Computed properties of MnTi3O8 (R-3m)

MnTi3O8 was derived from MnPt3O8 (R-3m) by replacing Pt by Ti.

How was it computed?
rev-vdW-DF2: plane-wave DFT (VASP), gave the structure
HSE06: hybrid DFT (VASP), at the rev-vdW-DF2 geometry

Computing times, on virtual CPUs of a shared Intel Xeon server
Method | k-points | One run
rev-vdW-DF2 (VASP) | 7×7×7 | not given
HSE06 (VASP) | 4×4×4 | not given
HSE06+BSE (VASP) | 6×6×6 | not given
PBEsol+DMFT (w2dynamics) | 8×8×8 | 11 min on 8 CPUs
One run is the wall time to compute the 12-atom cell from scratch, at fixed geometry with those k-points, plus any analysis of its bands, orbitals and charges, which differs between methods. The time of a method with +BSE in its name includes its semilocal bands and screening, but not the run whose gap it borrows. DMFT's k-points and times are for primitive cells, which can have fewer atoms, and one run covers its bands and all the iterations of its loop.

The formation energy's elemental references include antiferromagnetic fcc Mn. Optical values are for the mean permittivity over polarisations, from direct transitions, broadened by 0.1 eV or more, and lack excitons, local fields and phonons. They have a k-mesh of their own (10×10×10), which can leave them a few per cent off. For HSE06 they come from the transitions of rev-vdW-DF2, all moved by the difference between the direct gaps, which can jump by a few tenths of an eV where that gap changes its k-point or its bands. The onset of absorption is not the band gap. In tests on known crystals, it was typically 23% too low in PBEsol and 8% too low in r2SCAN, but 9% too high with the hybrid HSE06. Where d or f shells are partly filled, semilocal DFT can put their empty levels several eV too low, or make an insulator a metal, and the spectrum is then far off. In tests on transparent crystals, the index at 589 nm was typically 11% too high in PBEsol and 6% too high in r2SCAN, and 3 or 4% off with the hybrid HSE06. In tests on known crystals, the index and extinction at 193 nm were typically 0.1 off, and at times 0.6. A method whose gap is too narrow can find absorption in a crystal that is really transparent at that wavelength. The spins were started parallel, and another order may lie lower.

What does the calculation predict?
Band gap (eV): rev-vdW-DF2 gives 1.65, HSE06 gives 3.10
Formation energy (eV/atom): rev-vdW-DF2 gives −2.754
Spin moment per atom (μB): rev-vdW-DF2 gives 0.25, HSE06 gives 0.25
Volume per atom (Å³): rev-vdW-DF2 gives 11.32
Onset of strong absorption (10 per μm), in eV: rev-vdW-DF2 gives 2.43, HSE06 gives 4.07
Reflectance at 589 nm (%): rev-vdW-DF2 gives 27.1, HSE06 gives 17.9
Refractive index at 589 nm: rev-vdW-DF2 gives 3.17, HSE06 gives 2.47
Extinction coefficient at 193 nm: rev-vdW-DF2 gives 1.82, HSE06 gives 1.81

In rev-vdW-DF2 the valence edge is mainly Mn d and O p; the conduction edge is mainly Mn d and Ti d. Dynamical mean-field theory (PBEsol+DMFT in w2dynamics; U = 6.8 eV and J = 0.76 eV on Mn d; a static U of 8 eV on O p) describes the paramagnet at 600 K. Such results depend on U and J, and a gap is typically 0.6 eV off. The paramagnet is an insulator, whose states are 45% Mn d just below the gap and 48% just above. It has a gap of about 2.5 eV and unscreened d moments of up to 3.0 μB. Excitons were added by the Bethe-Salpeter equation (HSE06+BSE, in VASP), on r2SCAN bands moved rigidly to the gap of HSE06. In tests, such excitons' binding energies lay 10 to 90% above those of published calculations. The ions are held still. In a polar crystal their screening weakens the real binding, at times severalfold if it is well under 1 eV. In a magnet the binding energy is rough, and excitons that flip a spin are left out. HSE06's gap is often 1 to 3 eV too narrow in a wide-gap crystal, and about 1 eV in a thin film, which puts the excitons too low by as much, and an index up to 15% too high. In HSE06+BSE, the lowest direct exciton's binding energy is 1.08 eV and the lowest bright exciton's energy is 2.68 eV. The binding energy counts from the smallest direct gap, and that exciton is dark or weak.

Where are the atoms?
The crystal is trigonal (R-3m). Its primitive cell in POSCAR format:
MnTi3O8
1.0
2.9579 1.7078 4.4823
-2.9579 1.7078 4.4823
0 -3.4155 4.4823
O Mn Ti
8 1 3
Direct
0.2622 0.2622 0.2622
0.7378 0.7378 0.7378
0.2342 0.7457 0.2342
0.7658 0.2543 0.7658
0.2342 0.2342 0.7457
0.7658 0.7658 0.2543
0.7457 0.2342 0.2342
0.2543 0.7658 0.7658
0 0 0
0.5 0.5 0
0 0.5 0.5
0.5 0 0.5

Ti has 6 O at 1.96 to 1.98 Å; Mn has 6 O at 1.93 Å.